ZrTi7Au2Ag2 (I4mm)

ZrTi7Au2Ag2 was modelled from Zr4AuAg (P4/mmm) by replacing 87.5% of the Zr by Ti in an ordered pattern.

The geometry is from r2SCAN (VASP, 450 eV cutoff) under symmetry constraints. Values from PBEsol (Quantum ESPRESSO) and the machine-learned potential PET-OMat-S follow a separate relaxation.

Computing times, on virtual CPUs of a shared Intel Xeon server
Method | k-points | One run
r2SCAN (VASP) | 6×6×6 | not given
PBEsol (Quantum ESPRESSO) | 6×6×6 | 9.4 min on 8 CPUs
PET-OMat-S | n/a | under 1 s on 1 CPU
One run is the wall time to compute the 12-atom cell from scratch, at fixed geometry with those k-points, plus any analysis of its bands, orbitals and charges, which differs between methods.

The density of states is a broadened average over interpolated bands, and can be 20% or more from the value at the Fermi level itself.

The crystal is tetragonal (I4mm). Its primitive cell in POSCAR format:
ZrTi7Au2Ag2
1.0
-3.0245 3.0245 0
-3.0245 -3.0245 0
3.0245 0 11.5306
Ti Zr Ag Au
7 1 2 2
Direct
0.1646 0.1646 0.3292
0.6653 0.6653 0.3306
0.8358 0.8358 0.6715
0.0866 0.5866 0.1732
0.5866 0.0866 0.1732
0.4185 0.9185 0.837
0.9185 0.4185 0.837
0.3317 0.3317 0.6634
0.003 0.003 0.0061
0.5033 0.5033 0.0065
0.2431 0.7431 0.4862
0.7431 0.2431 0.4862

Property | Method and value
Formation energy (eV/atom) | r2SCAN gives −0.217, PBEsol gives −0.222, PET-OMat-S gives −0.219
Volume per atom (Å³) | r2SCAN gives 17.58, PBEsol gives 17.09, PET-OMat-S gives 17.82
Bulk modulus (GPa) | PET-OMat-S gives 113
Density of states within 0.4 eV of E_F (states/eV per atom) | r2SCAN gives 0.68, PBEsol gives 0.76

It has no band gap in r2SCAN, and the states at the Fermi level are mainly Ti d.

At 0 K, PET-OMat-S finds no imaginary vibration in a supercell of 48 atoms. Its r2SCAN energy of mixing from Zr4AuAg and Ti4AuAg in the P4/mmm structure is +12 meV/atom.